Relaxed structures: SrCuP

In SrCuP, every P atom was replaced by N or Sb. Each began in the structure of SrCuP, and the atoms and the lattice relaxed within its symmetry.

SrCuP (P63/mmc), relaxed in vdW-DF2 (SIESTA):
{"group": "P6_3/mmc", "cell": {"a": 4.263, "c": 8.633}, "sites": [["Cu", "2d", "1/3", "2/3", 0.75], ["P", "2c", "1/3", "2/3", 0.25], ["Sr", "2a", 0, 0, 0]]}

SrCuN (P63/mmc), unstable to distortion according to a learned potential, relaxed in PBE (VASP):
{"group": "P6_3/mmc", "cell": {"a": 3.714, "c": 7.862}, "sites": [["Cu", "2d", "1/3", "2/3", 0.75], ["N", "2c", "1/3", "2/3", 0.25], ["Sr", "2a", 0, 0, 0]]}

SrCuN (P63/mmc), unstable to distortion according to a learned potential, relaxed in r2SCAN (our DFT code):
{"group": "P6_3/mmc", "cell": {"a": 3.674, "c": 7.746}, "sites": [["Cu", "2d", "1/3", "2/3", 0.75], ["N", "2c", "1/3", "2/3", 0.25], ["Sr", "2a", 0, 0, 0]]}

SrCuN (P63/mmc), unstable to distortion according to a learned potential, relaxed in vdW-DF2 (SIESTA):
{"group": "P6_3/mmc", "cell": {"a": 3.836, "c": 7.919}, "sites": [["Cu", "2d", "1/3", "2/3", 0.75], ["N", "2c", "1/3", "2/3", 0.25], ["Sr", "2a", 0, 0, 0]]}
